Relaxed structures: Sn5Ge7

In Sn5Ge7, one Ge atom in 21 (site 1 of 7) was replaced by B, Ga or Bi. All runs used one cell of 36 atoms, in which the atoms and the lattice relaxed.

Sn5Ge7 (P3m1), relaxed in r2SCAN:
{"group": "P3m1", "cell": {"a": 4.264, "c": 21.234}, "sites": [["Ge", "1b", "1/3", "2/3", 0.1791], ["Ge", "1b", "1/3", "2/3", 0.9924], ["Ge", "1c", "2/3", "1/3", 0.0269], ["Ge", "1c", "2/3", "1/3", 0.1445], ["Ge", "1c", "2/3", "1/3", 0.3487], ["Ge", "1c", "2/3", "1/3", 0.4651], ["Ge", "1c", "2/3", "1/3", 0.8228], ["Sn", "1b", "1/3", "2/3", 0.3049], ["Sn", "1b", "1/3", "2/3", 0.5088], ["Sn", "1b", "1/3", "2/3", 0.6418], ["Sn", "1b", "1/3", "2/3", 0.8665], ["Sn", "1c", "2/3", "1/3", 0.6986]]}

Sn5Ge7 (P3m1), relaxed in PBEsol:
{"group": "P3m1", "cell": {"a": 4.252, "c": 21.172}, "sites": [["Ge", "1b", "1/3", "2/3", 0.1769], ["Ge", "1b", "1/3", "2/3", 0.5349], ["Ge", "1b", "1/3", "2/3", 0.6515], ["Ge", "1b", "1/3", "2/3", 0.8555], ["Ge", "1b", "1/3", "2/3", 0.9733], ["Ge", "1c", "2/3", "1/3", 0.0074], ["Ge", "1c", "2/3", "1/3", 0.8212], ["Sn", "1b", "1/3", "2/3", 0.3012], ["Sn", "1c", "2/3", "1/3", 0.1333], ["Sn", "1c", "2/3", "1/3", 0.3583], ["Sn", "1c", "2/3", "1/3", 0.4912], ["Sn", "1c", "2/3", "1/3", 0.6954]]}

Sn5Ge7 (P3m1), relaxed in HSE06:
{"group": "P3m1", "cell": {"a": 4.268, "c": 21.205}, "sites": [["Ge", "1b", "1/3", "2/3", 0.1797], ["Ge", "1b", "1/3", "2/3", 0.9917], ["Ge", "1c", "2/3", "1/3", 0.0266], ["Ge", "1c", "2/3", "1/3", 0.1447], ["Ge", "1c", "2/3", "1/3", 0.349], ["Ge", "1c", "2/3", "1/3", 0.4659], ["Ge", "1c", "2/3", "1/3", 0.8222], ["Sn", "1b", "1/3", "2/3", 0.3057], ["Sn", "1b", "1/3", "2/3", 0.5091], ["Sn", "1b", "1/3", "2/3", 0.642], ["Sn", "1b", "1/3", "2/3", 0.8656], ["Sn", "1c", "2/3", "1/3", 0.6979]]}

B substituting for Ge (site 1 of 7) in Sn5Ge7 (P3m1), 1 in 21, relaxed in r2SCAN:
{"group": "P31m", "cell": {"a": 7.304, "c": 21.17}, "sites": [["B", "1a", 0, 0, 0.9711], ["Ge", "1a", 0, 0, 0.1806], ["Ge", "1a", 0, 0, 0.5338], ["Ge", "1a", 0, 0, 0.6499], ["Ge", "1a", 0, 0, 0.8695], ["Ge", "2b", "1/3", "2/3", 0.171], ["Ge", "2b", "1/3", "2/3", 0.5377], ["Ge", "2b", "1/3", "2/3", 0.6538], ["Ge", "2b", "1/3", "2/3", 0.8577], ["Ge", "2b", "1/3", "2/3", 0.9749], ["Ge", "3c", 0, 0.2919, 0.002], ["Ge", "3c", 0, 0.3285, 0.8251], ["Sn", "1a", 0, 0, 0.3043], ["Sn", "2b", "1/3", "2/3", 0.296], ["Sn", "3c", 0, 0.3243, 0.1283], ["Sn", "3c", 0, 0.3297, 0.6992], ["Sn", "3c", 0, 0.3367, 0.491], ["Sn", "3c", 0, 0.3404, 0.3573]]}

B substituting for Ge (site 1 of 7) in Sn5Ge7 (P3m1), 1 in 21, relaxed in PBEsol:
{"group": "P31m", "cell": {"a": 7.279, "c": 21.096}, "sites": [["B", "1a", 0, 0, 0.9713], ["Ge", "1a", 0, 0, 0.1816], ["Ge", "1a", 0, 0, 0.533], ["Ge", "1a", 0, 0, 0.6495], ["Ge", "1a", 0, 0, 0.87], ["Ge", "2b", "1/3", "2/3", 0.1699], ["Ge", "2b", "1/3", "2/3", 0.5383], ["Ge", "2b", "1/3", "2/3", 0.6546], ["Ge", "2b", "1/3", "2/3", 0.8576], ["Ge", "2b", "1/3", "2/3", 0.9754], ["Ge", "3c", 0, 0.2901, 0.0012], ["Ge", "3c", 0, 0.3281, 0.8257], ["Sn", "1a", 0, 0, 0.3056], ["Sn", "2b", "1/3", "2/3", 0.295], ["Sn", "3c", 0, 0.3227, 0.1276], ["Sn", "3c", 0, 0.3288, 0.6997], ["Sn", "3c", 0, 0.3378, 0.4909], ["Sn", "3c", 0, 0.3426, 0.3573]]}

Ga substituting for Ge (site 1 of 7) in Sn5Ge7 (P3m1), 1 in 21, relaxed in r2SCAN:
{"group": "P31m", "cell": {"a": 7.365, "c": 21.325}, "sites": [["Ga", "1a", 0, 0, 0.9733], ["Ge", "1a", 0, 0, 0.1751], ["Ge", "1a", 0, 0, 0.5362], ["Ge", "1a", 0, 0, 0.6517], ["Ge", "1a", 0, 0, 0.8572], ["Ge", "2b", "1/3", "2/3", 0.1778], ["Ge", "2b", "1/3", "2/3", 0.5348], ["Ge", "2b", "1/3", "2/3", 0.6502], ["Ge", "2b", "1/3", "2/3", 0.8569], ["Ge", "2b", "1/3", "2/3", 0.9742], ["Ge", "3c", 0, 0.3324, 0.8215], ["Ge", "3c", 0, 0.3333, 0.0067], ["Sn", "1a", 0, 0, 0.299], ["Sn", "2b", "1/3", "2/3", 0.3015], ["Sn", "3c", 0, 0.3312, 0.3581], ["Sn", "3c", 0, 0.3322, 0.4908], ["Sn", "3c", 0, 0.3349, 0.6964], ["Sn", "3c", 0, 0.3362, 0.1321]]}

Ga substituting for Ge (site 1 of 7) in Sn5Ge7 (P3m1), 1 in 21, relaxed in PBEsol:
{"group": "P31m", "cell": {"a": 7.349, "c": 21.239}, "sites": [["Ga", "1a", 0, 0, 0.9742], ["Ge", "1a", 0, 0, 0.1743], ["Ge", "1a", 0, 0, 0.5363], ["Ge", "1a", 0, 0, 0.6522], ["Ge", "1a", 0, 0, 0.8575], ["Ge", "2b", "1/3", "2/3", 0.1775], ["Ge", "2b", "1/3", "2/3", 0.5346], ["Ge", "2b", "1/3", "2/3", 0.6504], ["Ge", "2b", "1/3", "2/3", 0.8569], ["Ge", "2b", "1/3", "2/3", 0.9748], ["Ge", "3c", 0, 0.3323, 0.8222], ["Ge", "3c", 0, 0.3332, 0.0059], ["Sn", "1a", 0, 0, 0.2985], ["Sn", "2b", "1/3", "2/3", 0.3015], ["Sn", "3c", 0, 0.3306, 0.358], ["Sn", "3c", 0, 0.332, 0.4907], ["Sn", "3c", 0, 0.3351, 0.6967], ["Sn", "3c", 0, 0.3365, 0.1316]]}

Bi substituting for Ge (site 1 of 7) in Sn5Ge7 (P3m1), 1 in 21, relaxed in r2SCAN:
{"group": "P31m", "cell": {"a": 7.455, "c": 21.27}, "sites": [["Bi", "1a", 0, 0, 0.9764], ["Ge", "1a", 0, 0, 0.1737], ["Ge", "1a", 0, 0, 0.5361], ["Ge", "1a", 0, 0, 0.6526], ["Ge", "1a", 0, 0, 0.8458], ["Ge", "2b", "1/3", "2/3", 0.1815], ["Ge", "2b", "1/3", "2/3", 0.5332], ["Ge", "2b", "1/3", "2/3", 0.6495], ["Ge", "2b", "1/3", "2/3", 0.8535], ["Ge", "2b", "1/3", "2/3", 0.9706], ["Ge", "3c", 0, 0.3383, 0.8182], ["Ge", "3c", 0, 0.369, 0.0114], ["Sn", "1a", 0, 0, 0.2991], ["Sn", "2b", "1/3", "2/3", 0.3054], ["Sn", "3c", 0, 0.3283, 0.3589], ["Sn", "3c", 0, 0.3314, 0.492], ["Sn", "3c", 0, 0.3361, 0.6924], ["Sn", "3c", 0, 0.341, 0.1367]]}

Bi substituting for Ge (site 1 of 7) in Sn5Ge7 (P3m1), 1 in 21, relaxed in PBEsol:
{"group": "P31m", "cell": {"a": 7.431, "c": 21.203}, "sites": [["Bi", "1a", 0, 0, 0.9766], ["Ge", "1a", 0, 0, 0.1728], ["Ge", "1a", 0, 0, 0.5365], ["Ge", "1a", 0, 0, 0.6533], ["Ge", "1a", 0, 0, 0.8457], ["Ge", "2b", "1/3", "2/3", 0.1816], ["Ge", "2b", "1/3", "2/3", 0.533], ["Ge", "2b", "1/3", "2/3", 0.6496], ["Ge", "2b", "1/3", "2/3", 0.8532], ["Ge", "2b", "1/3", "2/3", 0.9704], ["Ge", "3c", 0, 0.3382, 0.8184], ["Ge", "3c", 0, 0.3687, 0.0113], ["Sn", "1a", 0, 0, 0.2982], ["Sn", "2b", "1/3", "2/3", 0.3057], ["Sn", "3c", 0, 0.327, 0.3591], ["Sn", "3c", 0, 0.3309, 0.4921], ["Sn", "3c", 0, 0.3364, 0.6925], ["Sn", "3c", 0, 0.3413, 0.1366]]}
